Relaxed structures: InGaAsSb

Biaxial strain was applied to InGaAsSb in the (0001) plane. Positive strain is tensile. Indices refer to the conventional cell of the ordered crystal (R3m). The atoms and the rest of the lattice relaxed, so that the only stress is the imposed one.

InGaAsSb (R3m), -1.5% biaxial strain in the (0001) plane, relaxed in PBE (VASP):
{"group": "R3m", "cell": {"a": 4.32, "c": 21.867}, "sites": [["As", "3a", 0, 0, 0.1289], ["Ga", "3a", 0, 0, 0.4956], ["In", "3a", 0, 0, 0.0069], ["Sb", "3a", 0, 0, 0.6186]]}

InGaAsSb (R3m), -3% biaxial strain in the (0001) plane, relaxed in PBE (VASP):
{"group": "R3m", "cell": {"a": 4.254, "c": 22.074}, "sites": [["As", "3a", 0, 0, 0.1286], ["Ga", "3a", 0, 0, 0.4959], ["In", "3a", 0, 0, 0.0079], ["Sb", "3a", 0, 0, 0.6177]]}

InGaAsSb (R3m), -4.5% biaxial strain in the (0001) plane, relaxed in PBE (VASP):
{"group": "R3m", "cell": {"a": 4.188, "c": 22.317}, "sites": [["As", "3a", 0, 0, 0.8718], ["Ga", "3a", 0, 0, 0.5038], ["In", "3a", 0, 0, 0.9911], ["Sb", "3a", 0, 0, 0.3833]]}

InGaAsSb (R3m), -4.5% biaxial strain in the (0001) plane, other dimensions held, relaxed in PBE (VASP):
{"group": "R3m", "cell": {"a": 4.188, "c": 21.68}, "sites": [["As", "3a", 0, 0, 0.871], ["Ga", "3a", 0, 0, 0.5044], ["In", "3a", 0, 0, 0.9918], ["Sb", "3a", 0, 0, 0.3828]]}
